Relaxed structures: LiAcFeH6

A uniaxial stress strained LiAcFeH6 along [0001]. Positive strain is tensile. Indices refer to the conventional cell of the ordered crystal (P3m1). The atoms and the rest of the lattice relaxed, so that the only stress is the imposed one.

LiAcFeH6 (P3m1), relaxed in HSE06 (VASP):
{"group": "P3m1", "cell": {"a": 4.785, "c": 4.472}, "sites": [["Ac", "1b", "1/3", "2/3", 0.5083], ["Fe", "1c", "2/3", "1/3", 0.1753], ["H", "3d", 0.3484, 0.1742, 0.3819], ["H", "3d", 0.5027, 0.0054, 0.9806], ["Li", "1a", 0, 0, 0.0819]]}

LiAcFeH6 (P3m1), -0.5% uniaxial strain along [0001], relaxed in HSE06 (VASP):
{"group": "P3m1", "cell": {"a": 4.79, "c": 4.449}, "sites": [["Ac", "1b", "1/3", "2/3", 0.5075], ["Fe", "1c", "2/3", "1/3", 0.1754], ["H", "3d", 0.3485, 0.1743, 0.3827], ["H", "3d", 0.5027, 0.0055, 0.9801], ["Li", "1a", 0, 0, 0.0815]]}

LiAcFeH6 (P3m1), -0.5% uniaxial strain along [0001], relaxed in PBEsol (VASP):
{"group": "P3m1", "cell": {"a": 4.707, "c": 4.481}, "sites": [["Ac", "1b", "1/3", "2/3", 0.5154], ["Fe", "1c", "2/3", "1/3", 0.1768], ["H", "3d", 0.3471, 0.1735, 0.3767], ["H", "3d", 0.5027, 0.0054, 0.9868], ["Li", "1a", 0, 0, 0.0702]]}

LiAcFeH6 (P3m1), -0.5% uniaxial strain along [0001], relaxed in r2SCAN (VASP):
{"group": "P3m1", "cell": {"a": 4.771, "c": 4.506}, "sites": [["Ac", "1b", "1/3", "2/3", 0.5155], ["Fe", "1c", "2/3", "1/3", 0.1757], ["H", "3d", 0.35, 0.175, 0.3779], ["H", "3d", 0.5052, 0.0104, 0.9828], ["Li", "1a", 0, 0, 0.0797]]}

LiAcFeH6 (P3m1), -1% uniaxial strain along [0001], relaxed in HSE06 (VASP):
{"group": "P3m1", "cell": {"a": 4.796, "c": 4.427}, "sites": [["Ac", "1b", "1/3", "2/3", 0.5066], ["Fe", "1c", "2/3", "1/3", 0.1753], ["H", "3d", 0.3488, 0.1744, 0.3836], ["H", "3d", 0.5027, 0.0054, 0.9797], ["Li", "1a", 0, 0, 0.081]]}

LiAcFeH6 (P3m1), -1% uniaxial strain along [0001], relaxed in PBEsol (VASP):
{"group": "P3m1", "cell": {"a": 4.713, "c": 4.458}, "sites": [["Ac", "1b", "1/3", "2/3", 0.5146], ["Fe", "1c", "2/3", "1/3", 0.1767], ["H", "3d", 0.3475, 0.1738, 0.3777], ["H", "3d", 0.5028, 0.0055, 0.9862], ["Li", "1a", 0, 0, 0.0697]]}

LiAcFeH6 (P3m1), -1% uniaxial strain along [0001], relaxed in r2SCAN (VASP):
{"group": "P3m1", "cell": {"a": 4.777, "c": 4.484}, "sites": [["Ac", "1b", "1/3", "2/3", 0.5147], ["Fe", "1c", "2/3", "1/3", 0.1755], ["H", "3d", 0.3504, 0.1752, 0.3787], ["H", "3d", 0.5052, 0.0104, 0.9823], ["Li", "1a", 0, 0, 0.0798]]}

LiAcFeH6 (P3m1), -1.5% uniaxial strain along [0001], relaxed in HSE06 (VASP):
{"group": "P3m1", "cell": {"a": 4.802, "c": 4.404}, "sites": [["Ac", "1b", "1/3", "2/3", 0.5058], ["Fe", "1c", "2/3", "1/3", 0.1752], ["H", "3d", 0.3491, 0.1746, 0.3845], ["H", "3d", 0.5027, 0.0055, 0.9792], ["Li", "1a", 0, 0, 0.0808]]}

LiAcFeH6 (P3m1), -1.5% uniaxial strain along [0001], relaxed in PBEsol (VASP):
{"group": "P3m1", "cell": {"a": 4.719, "c": 4.436}, "sites": [["Ac", "1b", "1/3", "2/3", 0.5138], ["Fe", "1c", "2/3", "1/3", 0.1765], ["H", "3d", 0.3482, 0.1741, 0.3788], ["H", "3d", 0.5028, 0.0056, 0.9856], ["Li", "1a", 0, 0, 0.0693]]}

LiAcFeH6 (P3m1), -1.5% uniaxial strain along [0001], relaxed in r2SCAN (VASP):
{"group": "P3m1", "cell": {"a": 4.783, "c": 4.461}, "sites": [["Ac", "1b", "1/3", "2/3", 0.5139], ["Fe", "1c", "2/3", "1/3", 0.1754], ["H", "3d", 0.3507, 0.1754, 0.3796], ["H", "3d", 0.5052, 0.0103, 0.9819], ["Li", "1a", 0, 0, 0.0791]]}

LiAcFeH6 (P3m1), -1.5% uniaxial strain along [0001], other dimensions held, relaxed in HSE06 (VASP):
{"group": "P3m1", "cell": {"a": 4.785, "c": 4.404}, "sites": [["Ac", "1b", "1/3", "2/3", 0.5069], ["Fe", "1c", "2/3", "1/3", 0.1751], ["H", "3d", 0.3483, 0.1742, 0.3842], ["H", "3d", 0.5024, 0.0048, 0.9796], ["Li", "1a", 0, 0, 0.0793]]}

LiAcFeH6 (P3m1), -1.5% uniaxial strain along [0001], other dimensions held, relaxed in PBEsol (VASP):
{"group": "P3m1", "cell": {"a": 4.701, "c": 4.436}, "sites": [["Ac", "1b", "1/3", "2/3", 0.5152], ["Fe", "1c", "2/3", "1/3", 0.1766], ["H", "3d", 0.3467, 0.1733, 0.378], ["H", "3d", 0.5024, 0.0047, 0.9861], ["Li", "1a", 0, 0, 0.0687]]}

LiAcFeH6 (P3m1), -1.5% uniaxial strain along [0001], other dimensions held, relaxed in r2SCAN (VASP):
{"group": "P3m1", "cell": {"a": 4.766, "c": 4.461}, "sites": [["Ac", "1b", "1/3", "2/3", 0.5149], ["Fe", "1c", "2/3", "1/3", 0.1757], ["H", "3d", 0.3498, 0.1749, 0.3795], ["H", "3d", 0.5049, 0.0098, 0.9822], ["Li", "1a", 0, 0, 0.0771]]}
